Relaxed structures from a DFT study of Se on Te's site in Te (P3121)

They can include metastable forms and reference structures, such as a clean host or a free molecule. Learned potentials proposed many of the starting structures, and made any amorphous part.

A periodic cell (SeTe53), relaxed in r2SCAN+rVV10:
54
Lattice="-13.4167 0 0 -6.7084 -11.6192 0 -6.7084 3.8731 11.8911" pbc="T T T"
Te -18.479 -8.77 0.002
Te -14.023 -8.808 0.012
Te -9.539 -8.807 0.006
Te -16.227 -4.91 0.025
Te -11.781 -4.932 0.016
Te -7.304 -4.921 0.007
Te -9.568 -1.051 0.022
Te -5.078 -1.064 0.007
Te -13.995 -1.017 0.086
Te -16.7 -7.729 1.988
Te -12.237 -7.74 1.991
Te -7.742 -7.733 1.974
Te -14.449 -3.859 2.009
Te -10 -3.86 1.994
Te -5.529 -3.851 1.99
Se -12.46 0.022 1.996
Te -7.794 0.02 1.994
Te -3.303 0.011 1.988
Te -18.457 -6.7 3.944
Te -9.492 -6.716 3.934
Te -7.287 -2.82 3.945
Te -13.97 1.005 3.871
Te -9.532 1.05 3.943
Te -5.043 1.048 3.948
Te -13.986 -6.711 3.951
Te -11.754 -2.856 3.957
Te -16.222 -2.829 3.951
Te -22.916 -8.824 5.931
Te -18.482 -8.803 5.949
Te -14.016 -1.066 5.946
Te -14.018 -8.81 5.962
Te -20.724 -4.925 5.953
Te -16.258 -4.933 5.956
Te -11.785 -4.937 5.953
Te -18.486 -1.051 5.952
Te -9.537 -1.031 5.959
Te -21.159 -7.741 7.931
Te -16.706 -7.738 7.936
Te -12.237 -7.724 7.938
Te -18.947 -3.859 7.934
Te -14.479 -3.861 7.932
Te -9.99 -3.86 7.934
Te -16.707 0.016 7.937
Te -12.237 0.007 7.934
Te -7.744 0.026 7.941
Te -22.922 -6.724 9.892
Te -18.46 -6.71 9.895
Te -13.991 -6.691 9.904
Te -20.701 -2.833 9.891
Te -16.226 -2.831 9.89
Te -11.751 -2.824 9.889
Te -18.454 1.04 9.896
Te -13.99 1.054 9.892
Te -9.475 1.073 9.917

A periodic cell (SeTe53, charge -1, net moment 1 μB), relaxed in r2SCAN+rVV10:
54
Lattice="-13.4167 0 0 -6.7084 -11.6192 0 -6.7084 3.8731 11.8911" pbc="T T T"
Te -14.045 -8.891 0.038
Te -9.521 -8.811 0.018
Te -5.088 -8.796 0.003
Te -11.803 -5.008 0.043
Te -16.244 -4.936 0.012
Te -7.292 -4.927 0.019
Te -9.578 -1.125 0.042
Te -5.057 -1.075 0.015
Te -14.034 -1.027 0.06
Te -16.73 -7.715 1.974
Te -12.249 -7.737 1.99
Te -7.713 -7.708 1.983
Te -10.001 -3.862 1.995
Te -14.482 -3.841 1.992
Te -5.5 -3.83 1.993
Te -7.771 0.011 1.99
Te -3.259 0.027 1.991
Se -12.511 0.07 1.961
Te -18.467 -6.685 3.945
Te -9.471 -6.685 3.921
Te -7.262 -2.781 3.925
Te -14.002 1.036 3.863
Te -9.508 1.053 3.947
Te -5.013 1.075 3.931
Te -13.997 -6.693 3.952
Te -16.233 -2.815 3.95
Te -11.748 -2.848 3.961
Te -22.903 -8.838 5.934
Te -18.519 -8.879 5.97
Te -14.01 -8.798 5.959
Te -16.291 -5.01 5.98
Te -20.716 -4.936 5.954
Te -11.772 -4.933 5.957
Te -18.47 -1.063 5.955
Te -14.071 -1.129 5.961
Te -9.505 -1.026 5.962
Te -21.149 -7.743 7.936
Te -16.72 -7.74 7.924
Te -12.238 -7.686 7.938
Te -18.951 -3.854 7.936
Te -14.496 -3.856 7.925
Te -9.964 -3.84 7.939
Te -16.693 0.02 7.941
Te -12.268 0.01 7.921
Te -7.705 0.053 7.94
Te -22.906 -6.732 9.903
Te -18.456 -6.708 9.903
Te -14.006 -6.633 9.871
Te -20.697 -2.835 9.901
Te -16.229 -2.824 9.903
Te -11.735 -2.788 9.865
Te -18.438 1.034 9.909
Te -13.998 1.057 9.904
Te -9.452 1.109 9.888

A periodic cell (SeTe116), relaxed in r2SCAN+rVV10:
117
Lattice="11.1806 11.6192 5.9455 -11.1806 11.6192 -5.9455 -6.7084 11.6192 11.8911" pbc="T T T"
Se -10.209 11.616 -3.964
Te -5.073 8.793 -1.984
Te -7.339 12.653 -2.002
Te -9.541 16.532 -1.98
Te -5.063 16.53 -1.981
Te -5.063 6.727 -0.003
Te -0.595 6.725 0.002
Te -7.304 10.602 -0.017
Te -2.827 10.59 -0.003
Te -9.536 14.459 -0.011
Te -5.078 14.455 -0.013
Te -0.596 14.454 -0.006
Te -11.78 18.342 0.006
Te -7.31 18.338 0.002
Te -2.811 18.335 0.005
Te -0.576 22.229 0.082
Te -1.039 3.88 1.965
Te 3.431 3.884 1.985
Te -3.283 7.749 1.982
Te 1.182 7.755 1.987
Te -5.523 11.623 1.973
Te -1.049 11.621 1.981
Te 3.425 11.62 1.979
Te -12.203 15.482 1.972
Te -7.763 15.486 1.978
Te -3.297 15.482 1.967
Te 1.184 15.483 1.98
Te -14.465 19.369 1.984
Te -10.007 19.377 1.995
Te -5.522 19.361 1.981
Te -1.037 19.356 1.994
Te 3.431 19.359 1.98
Te -3.292 23.236 1.978
Te -0.578 24.244 3.878
Te -2.816 4.896 3.955
Te -5.067 8.78 3.965
Te -0.603 8.786 3.968
Te 3.872 8.783 3.967
Te -7.304 12.647 3.965
Te -2.833 12.655 3.965
Te 1.644 12.652 3.965
Te 6.112 12.652 3.965
Te -9.539 16.529 3.964
Te -5.072 16.518 3.959
Te -0.601 16.517 3.962
Te 3.881 16.524 3.956
Te -11.791 20.407 3.979
Te -7.303 20.391 3.97
Te -2.83 20.395 3.965
Te 1.648 20.4 3.952
Te -5.071 24.273 3.963
Te 1.637 10.591 5.95
Te 6.11 10.586 5.942
Te -9.543 14.46 5.943
Te -5.066 14.461 5.948
Te -0.589 14.461 5.949
Te 3.877 14.467 5.944
Te 8.347 14.464 5.942
Te -11.774 18.332 5.947
Te -7.299 18.325 5.948
Te -2.829 18.335 5.948
Te 1.647 18.357 5.933
Te -9.541 22.204 5.947
Te -5.063 22.206 5.941
Te -0.593 22.214 5.914
Te -7.3 26.081 5.943
Te -2.783 26.053 5.918
Te -7.293 10.592 5.955
Te -2.833 10.595 5.951
Te -14.05 22.213 5.967
Te -5.52 11.623 7.949
Te -1.053 11.616 7.941
Te 3.423 11.618 7.929
Te -7.765 15.484 7.927
Te -3.282 15.489 7.928
Te 1.192 15.508 7.926
Te 5.661 15.495 7.924
Te -9.996 19.368 7.927
Te -5.521 19.352 7.933
Te -1.048 19.374 7.926
Te 3.43 19.372 7.926
Te -12.263 23.243 7.925
Te -7.756 23.236 7.925
Te -3.276 23.232 7.919
Te 1.19 23.233 7.907
Te -9.99 27.116 7.926
Te -5.513 27.102 7.921
Te -7.305 12.643 9.945
Te -2.837 12.644 9.929
Te 1.642 12.647 9.912
Te -9.542 16.529 9.908
Te -5.063 16.509 9.924
Te -0.591 16.532 9.914
Te 3.879 16.529 9.909
Te -7.303 20.401 9.909
Te -2.829 20.4 9.911
Te 1.648 20.404 9.91
Te -9.542 24.271 9.905
Te -5.057 24.269 9.906
Te -0.586 24.265 9.9
Te -7.289 28.139 9.905
Te -2.815 28.128 9.897
Te -5.065 32.011 9.917
Te -5.057 14.466 11.906
Te -0.594 14.465 11.893
Te -2.817 18.345 11.903
Te 6.122 18.331 11.888
Te 1.654 18.35 11.899
Te -5.065 22.208 11.888
Te -0.585 22.21 11.891
Te -2.821 26.073 11.886
Te -5.058 29.941 11.892
Te -1.043 19.378 13.883
Te 3.449 19.369 13.878
Te 1.194 23.242 13.877
Te -1.043 27.105 13.87
Te 1.693 20.421 15.881

A periodic cell (SeTe53), relaxed in HSE06:
54
Lattice="-13.4167 0 0 -6.7084 -11.6192 0 -6.7084 3.8731 11.8911" pbc="T T T"
Te -14.003 -8.78 0.011
Te -9.519 -8.775 0.007
Te -18.456 -8.745 0.007
Te -16.214 -4.88 0.021
Te -11.762 -4.906 0.015
Te -7.286 -4.891 0.007
Te -9.554 -1.019 0.029
Te -5.059 -1.035 0.004
Te -13.989 -0.988 0.092
Te -16.726 -7.722 1.986
Te -12.268 -7.741 1.989
Te -7.777 -7.734 1.974
Te -14.485 -3.861 2.003
Te -10.024 -3.872 1.993
Te -5.56 -3.854 1.988
Se -12.467 0.015 1.99
Te -7.806 0.012 1.991
Te -3.334 0.009 1.987
Te -18.446 -6.724 3.943
Te -9.484 -6.746 3.938
Te -7.27 -2.849 3.948
Te -13.969 0.978 3.861
Te -9.523 1.019 3.934
Te -13.971 -6.736 3.953
Te -16.208 -2.856 3.953
Te -11.732 -2.879 3.953
Te -5.033 1.021 3.953
Te -22.901 -8.791 5.941
Te -18.468 -8.77 5.948
Te -14.002 -1.027 5.937
Te -14 -8.774 5.964
Te -20.708 -4.896 5.955
Te -16.238 -4.903 5.957
Te -11.763 -4.907 5.952
Te -18.468 -1.022 5.957
Te -9.515 -1 5.959
Te -21.188 -7.743 7.935
Te -16.738 -7.74 7.932
Te -12.27 -7.73 7.944
Te -18.979 -3.862 7.933
Te -14.508 -3.863 7.933
Te -10.023 -3.863 7.934
Te -16.736 0.012 7.937
Te -12.272 0.011 7.927
Te -7.774 0.023 7.935
Te -22.912 -6.753 9.894
Te -18.446 -6.735 9.894
Te -13.982 -6.724 9.913
Te -20.69 -2.86 9.893
Te -16.215 -2.858 9.893
Te -11.737 -2.849 9.893
Te -18.443 1.013 9.9
Te -13.982 1.021 9.89
Te -9.466 1.042 9.909

A periodic cell (SeTe53, charge -1, net moment 1 μB), relaxed in HSE06:
54
Lattice="-13.4167 0 0 -6.7084 -11.6192 0 -6.7084 3.8731 11.8911" pbc="T T T"
Te -14.009 -8.821 0.029
Te -9.497 -8.779 0.033
Te -5.064 -8.748 0.003
Te -16.229 -4.889 0.014
Te -11.764 -4.941 0.037
Te -7.265 -4.901 0.029
Te -9.54 -1.063 0.043
Te -5.033 -1.036 0.028
Te -14.001 -0.989 0.058
Se -12.504 0.075 1.941
Te -16.754 -7.696 1.969
Te -12.275 -7.733 1.986
Te -7.748 -7.716 1.986
Te -10.025 -3.862 1.994
Te -14.516 -3.822 1.984
Te -5.526 -3.844 1.993
Te -7.797 0.016 1.986
Te -3.28 0.021 1.995
Te -18.464 -6.721 3.936
Te -13.981 -6.714 3.946
Te -9.473 -6.732 3.936
Te -16.233 -2.848 3.943
Te -7.253 -2.838 3.937
Te -13.989 0.998 3.853
Te -9.508 1.032 3.935
Te -5.012 1.025 3.942
Te -11.736 -2.856 3.951
Te -22.881 -8.805 5.945
Te -18.507 -8.848 5.977
Te -13.983 -8.754 5.961
Te -16.272 -4.98 5.993
Te -20.692 -4.897 5.963
Te -11.75 -4.884 5.95
Te -14.047 -1.098 5.975
Te -18.45 -1.022 5.967
Te -9.491 -0.988 5.956
Te -16.761 -7.754 7.911
Te -21.185 -7.744 7.939
Te -12.267 -7.714 7.943
Te -18.972 -3.857 7.939
Te -14.532 -3.877 7.921
Te -10.011 -3.855 7.933
Te -16.718 0.015 7.943
Te -12.298 0.006 7.911
Te -7.758 0.034 7.934
Te -22.912 -6.759 9.904
Te -18.44 -6.745 9.896
Te -14.001 -6.691 9.882
Te -20.693 -2.866 9.898
Te -16.21 -2.868 9.899
Te -11.741 -2.834 9.874
Te -18.442 1 9.91
Te -13.974 1.014 9.897
Te -9.468 1.063 9.887

A periodic cell (SeTe53), relaxed in DD-RSH-CAM:
54
Lattice="-13.4167 0 0 -6.7084 -11.6192 0 -6.7084 3.8731 11.8911" pbc="T T T"
Te -18.474 -8.762 0.001
Te -14.017 -8.799 0.012
Te -9.534 -8.798 0.005
Te -16.222 -4.901 0.025
Te -11.776 -4.924 0.015
Te -7.3 -4.912 0.007
Te -5.073 -1.055 0.007
Te -9.563 -1.043 0.021
Te -13.99 -1.008 0.085
Te -16.71 -7.729 1.987
Te -12.247 -7.741 1.99
Te -7.752 -7.734 1.973
Te -14.459 -3.861 2.007
Te -10.011 -3.861 1.993
Te -5.539 -3.852 1.988
Se -12.47 0.022 1.995
Te -7.804 0.02 1.993
Te -3.313 0.01 1.987
Te -18.453 -6.709 3.944
Te -9.488 -6.724 3.934
Te -7.282 -2.828 3.944
Te -13.965 0.997 3.871
Te -9.528 1.042 3.943
Te -5.038 1.04 3.948
Te -13.981 -6.719 3.951
Te -11.749 -2.864 3.957
Te -16.217 -2.836 3.951
Te -22.91 -8.815 5.932
Te -18.477 -8.795 5.949
Te -14.011 -1.058 5.946
Te -14.013 -8.801 5.963
Te -20.719 -4.917 5.954
Te -16.253 -4.924 5.957
Te -11.779 -4.928 5.953
Te -18.48 -1.042 5.952
Te -9.531 -1.023 5.959
Te -21.169 -7.742 7.932
Te -16.716 -7.739 7.937
Te -12.247 -7.725 7.938
Te -18.957 -3.86 7.935
Te -14.489 -3.861 7.933
Te -10 -3.86 7.934
Te -16.717 0.015 7.937
Te -12.248 0.006 7.934
Te -7.754 0.025 7.941
Te -22.917 -6.731 9.893
Te -18.455 -6.718 9.896
Te -13.986 -6.699 9.905
Te -20.697 -2.841 9.893
Te -16.221 -2.838 9.891
Te -11.746 -2.832 9.89
Te -18.449 1.032 9.897
Te -13.985 1.046 9.893
Te -9.47 1.066 9.918

A periodic cell (SeTe53, charge -1, net moment 1 μB), relaxed in DD-RSH-CAM:
54
Lattice="-13.4167 0 0 -6.7084 -11.6192 0 -6.7084 3.8731 11.8911" pbc="T T T"
Te -14.035 -8.872 0.037
Te -9.513 -8.797 0.023
Te -5.077 -8.777 0.002
Te -11.791 -4.991 0.043
Te -16.239 -4.919 0.016
Te -7.282 -4.915 0.02
Te -5.049 -1.061 0.017
Te -9.575 -1.104 0.053
Te -14.029 -1.01 0.071
Te -16.736 -7.708 1.97
Te -12.26 -7.737 1.987
Te -7.724 -7.712 1.984
Te -10.009 -3.866 1.994
Te -14.489 -3.835 1.988
Te -5.511 -3.837 1.994
Te -7.776 0.01 1.988
Te -3.275 0.024 1.993
Se -12.494 0.066 1.956
Te -14.001 1.017 3.849
Te -18.465 -6.699 3.942
Te -13.989 -6.699 3.95
Te -9.474 -6.701 3.925
Te -16.231 -2.827 3.947
Te -7.261 -2.8 3.928
Te -9.514 1.043 3.935
Te -5.014 1.062 3.935
Te -11.739 -2.847 3.957
Te -22.904 -8.822 5.946
Te -18.516 -8.872 5.973
Te -14.001 -8.784 5.962
Te -16.285 -5.001 5.984
Te -20.709 -4.922 5.959
Te -11.763 -4.915 5.956
Te -14.062 -1.119 5.965
Te -18.464 -1.05 5.959
Te -9.495 -1.011 5.962
Te -21.16 -7.738 7.935
Te -16.733 -7.743 7.918
Te -12.242 -7.697 7.94
Te -18.958 -3.851 7.935
Te -14.507 -3.862 7.922
Te -9.979 -3.846 7.939
Te -16.704 0.021 7.94
Te -12.274 0.008 7.919
Te -7.72 0.043 7.941
Te -22.907 -6.743 9.905
Te -18.449 -6.716 9.9
Te -14.002 -6.654 9.874
Te -20.696 -2.845 9.899
Te -16.221 -2.835 9.9
Te -11.737 -2.803 9.866
Te -18.44 1.026 9.911
Te -13.991 1.047 9.899
Te -9.463 1.089 9.882
